Relaxed structures: PdCu

Biaxial strain was applied to PdCu in the (111) plane. Positive strain is tensile. The atoms and the rest of the lattice relaxed, so that the only stress is the imposed one.

PdCu (Pm-3m), relaxed in TM (VASP):
{"group": "Pm-3m", "cell": {"a": 2.966}, "sites": [["Cu", "1b", 0.5, 0.5, 0.5], ["Pd", "1a", 0, 0, 0]]}

PdCu (Pm-3m), -0.5% biaxial strain in the (111) plane, relaxed in r2SCAN (our DFT code):
{"group": "R-3m", "cell": {"a": 4.193, "c": 5.18}, "sites": [["Cu", "3b", 0, 0, 0.5], ["Pd", "3a", 0, 0, 0]]}

PdCu (Pm-3m), -0.5% biaxial strain in the (111) plane, relaxed in PBEsol (our DFT code):
{"group": "R-3m", "cell": {"a": 4.168, "c": 5.149}, "sites": [["Cu", "3b", 0, 0, 0.5], ["Pd", "3a", 0, 0, 0]]}

PdCu (Pm-3m), -0.5% biaxial strain in the (111) plane, relaxed in LDA (VASP):
{"group": "R-3m", "cell": {"a": 4.13, "c": 5.102}, "sites": [["Cu", "3b", 0, 0, 0.5], ["Pd", "3a", 0, 0, 0]]}

PdCu (Pm-3m), -0.5% biaxial strain in the (111) plane, relaxed in TM (VASP):
{"group": "R-3m", "cell": {"a": 4.173, "c": 5.161}, "sites": [["Cu", "3b", 0, 0, 0.5], ["Pd", "3a", 0, 0, 0]]}

PdCu (Pm-3m), -0.5% biaxial strain in the (111) plane, relaxed in SCAN (VASP):
{"group": "R-3m", "cell": {"a": 4.172, "c": 5.159}, "sites": [["Cu", "3b", 0, 0, 0.5], ["Pd", "3a", 0, 0, 0]]}

PdCu (Pm-3m), -0.5% biaxial strain in the (111) plane, relaxed in HSE06 (our DFT code):
{"group": "R-3m", "cell": {"a": 4.223, "c": 5.215}, "sites": [["Cu", "3b", 0, 0, 0.5], ["Pd", "3a", 0, 0, 0]]}

PdCu (Pm-3m), -0.5% biaxial strain in the (111) plane, relaxed in HISS (our DFT code):
{"group": "R-3m", "cell": {"a": 4.223, "c": 5.214}, "sites": [["Cu", "3b", 0, 0, 0.5], ["Pd", "3a", 0, 0, 0]]}

PdCu (Pm-3m), -1% biaxial strain in the (111) plane, relaxed in r2SCAN (our DFT code):
{"group": "R-3m", "cell": {"a": 4.172, "c": 5.2}, "sites": [["Cu", "3b", 0, 0, 0.5], ["Pd", "3a", 0, 0, 0]]}

PdCu (Pm-3m), -1% biaxial strain in the (111) plane, relaxed in PBEsol (our DFT code):
{"group": "R-3m", "cell": {"a": 4.147, "c": 5.169}, "sites": [["Cu", "3b", 0, 0, 0.5], ["Pd", "3a", 0, 0, 0]]}

PdCu (Pm-3m), -1% biaxial strain in the (111) plane, relaxed in LDA (VASP):
{"group": "R-3m", "cell": {"a": 4.109, "c": 5.123}, "sites": [["Cu", "3b", 0, 0, 0.5], ["Pd", "3a", 0, 0, 0]]}

PdCu (Pm-3m), -1% biaxial strain in the (111) plane, relaxed in TM (VASP):
{"group": "R-3m", "cell": {"a": 4.152, "c": 5.179}, "sites": [["Cu", "3b", 0, 0, 0.5], ["Pd", "3a", 0, 0, 0]]}

PdCu (Pm-3m), -1% biaxial strain in the (111) plane, relaxed in SCAN (VASP):
{"group": "R-3m", "cell": {"a": 4.151, "c": 5.184}, "sites": [["Cu", "3b", 0, 0, 0.5], ["Pd", "3a", 0, 0, 0]]}

PdCu (Pm-3m), -1% biaxial strain in the (111) plane, relaxed in HSE06 (our DFT code):
{"group": "R-3m", "cell": {"a": 4.202, "c": 5.231}, "sites": [["Cu", "3b", 0, 0, 0.5], ["Pd", "3a", 0, 0, 0]]}

PdCu (Pm-3m), -1% biaxial strain in the (111) plane, relaxed in HISS (our DFT code):
{"group": "R-3m", "cell": {"a": 4.202, "c": 5.231}, "sites": [["Cu", "3b", 0, 0, 0.5], ["Pd", "3a", 0, 0, 0]]}

PdCu (Pm-3m), -1.5% biaxial strain in the (111) plane, relaxed in r2SCAN (our DFT code):
{"group": "R-3m", "cell": {"a": 4.151, "c": 5.222}, "sites": [["Cu", "3b", 0, 0, 0.5], ["Pd", "3a", 0, 0, 0]]}

PdCu (Pm-3m), -1.5% biaxial strain in the (111) plane, relaxed in PBEsol (our DFT code):
{"group": "R-3m", "cell": {"a": 4.126, "c": 5.19}, "sites": [["Cu", "3b", 0, 0, 0.5], ["Pd", "3a", 0, 0, 0]]}

PdCu (Pm-3m), -1.5% biaxial strain in the (111) plane, relaxed in LDA (VASP):
{"group": "R-3m", "cell": {"a": 4.088, "c": 5.146}, "sites": [["Cu", "3b", 0, 0, 0.5], ["Pd", "3a", 0, 0, 0]]}

PdCu (Pm-3m), -1.5% biaxial strain in the (111) plane, relaxed in TM (VASP):
{"group": "R-3m", "cell": {"a": 4.131, "c": 5.195}, "sites": [["Cu", "3b", 0, 0, 0.5], ["Pd", "3a", 0, 0, 0]]}

PdCu (Pm-3m), -1.5% biaxial strain in the (111) plane, relaxed in SCAN (VASP):
{"group": "R-3m", "cell": {"a": 4.13, "c": 5.211}, "sites": [["Cu", "3b", 0, 0, 0.5], ["Pd", "3a", 0, 0, 0]]}

PdCu (Pm-3m), -1.5% biaxial strain in the (111) plane, relaxed in HSE06 (our DFT code):
{"group": "R-3m", "cell": {"a": 4.181, "c": 5.25}, "sites": [["Cu", "3b", 0, 0, 0.5], ["Pd", "3a", 0, 0, 0]]}

PdCu (Pm-3m), -1.5% biaxial strain in the (111) plane, other dimensions held, relaxed in r2SCAN (our DFT code):
{"group": "R-3m", "cell": {"a": 4.151, "c": 5.162}, "sites": [["Cu", "3b", 0, 0, 0.5], ["Pd", "3a", 0, 0, 0]]}

PdCu (Pm-3m), -1.5% biaxial strain in the (111) plane, other dimensions held, relaxed in PBEsol (our DFT code):
{"group": "R-3m", "cell": {"a": 4.126, "c": 5.131}, "sites": [["Cu", "3b", 0, 0, 0.5], ["Pd", "3a", 0, 0, 0]]}

PdCu (Pm-3m), -1.5% biaxial strain in the (111) plane, other dimensions held, relaxed in LDA (VASP):
{"group": "R-3m", "cell": {"a": 4.088, "c": 5.083}, "sites": [["Cu", "3b", 0, 0, 0.5], ["Pd", "3a", 0, 0, 0]]}

PdCu (Pm-3m), -1.5% biaxial strain in the (111) plane, other dimensions held, relaxed in TM (VASP):
{"group": "R-3m", "cell": {"a": 4.131, "c": 5.136}, "sites": [["Cu", "3b", 0, 0, 0.5], ["Pd", "3a", 0, 0, 0]]}

PdCu (Pm-3m), -1.5% biaxial strain in the (111) plane, other dimensions held, relaxed in SCAN (VASP):
{"group": "R-3m", "cell": {"a": 4.13, "c": 5.135}, "sites": [["Cu", "3b", 0, 0, 0.5], ["Pd", "3a", 0, 0, 0]]}

PdCu (Pm-3m), -1.5% biaxial strain in the (111) plane, other dimensions held, relaxed in HSE06 (our DFT code):
{"group": "R-3m", "cell": {"a": 4.181, "c": 5.198}, "sites": [["Cu", "3b", 0, 0, 0.5], ["Pd", "3a", 0, 0, 0]]}

PdCu (Pm-3m), -1.5% biaxial strain in the (111) plane, other dimensions held, relaxed in HISS (our DFT code):
{"group": "R-3m", "cell": {"a": 4.18, "c": 5.198}, "sites": [["Cu", "3b", 0, 0, 0.5], ["Pd", "3a", 0, 0, 0]]}
